Relaxed structures: V4Co5Sb5

In V4Co5Sb5, every Sb atom was replaced by P or Bi. Each began in the structure of V4Co5Sb5, and the atoms and the lattice relaxed within its symmetry.

V4Co5P5 (I-4), relaxed in PBEsol (GPAW):
{"group": "I-4", "cell": {"a": 8.302, "c": 5.288}, "sites": [["Co", "2c", 0, 0.5, 0.25], ["Co", "8g", 0.1048, 0.2076, 0.7598], ["P", "2a", 0, 0, 0], ["P", "8g", 0.0954, 0.7078, 0.4988], ["V", "8g", 0.0993, 0.7014, 0.9988]]}

V4Co5Bi5 (I-4), relaxed in PBEsol (GPAW):
{"group": "I-4", "cell": {"a": 9.194, "c": 5.856}, "sites": [["Bi", "2d", 0, 0.5, 0.75], ["Bi", "8g", 0.0856, 0.2224, 0.2338], ["Co", "2a", 0, 0, 0], ["Co", "8g", 0.1063, 0.7185, 0.5331], ["V", "8g", 0.0953, 0.199, 0.7384]]}

V4Co5Bi5 (I-4), held on the lattice of V4Co5Sb5, relaxed in r2SCAN (VASP):
{"group": "I-4", "cell": {"a": 9.026, "c": 5.748}, "sites": [["Bi", "2d", 0, 0.5, 0.75], ["Bi", "8g", 0.0849, 0.2246, 0.2341], ["Co", "2a", 0, 0, 0], ["Co", "8g", 0.1066, 0.7181, 0.5338], ["V", "8g", 0.0951, 0.1985, 0.7389]]}

V4Co5Bi5 (I-4), held on the lattice of V4Co5Sb5, relaxed in PBEsol (GPAW):
{"group": "I-4", "cell": {"a": 8.981, "c": 5.719}, "sites": [["Bi", "2b", 0, 0, 0.5], ["Bi", "8g", 0.0843, 0.7253, 0.9839], ["Co", "2d", 0, 0.5, 0.75], ["Co", "8g", 0.1068, 0.2181, 0.2841], ["V", "8g", 0.0952, 0.6982, 0.4894]]}
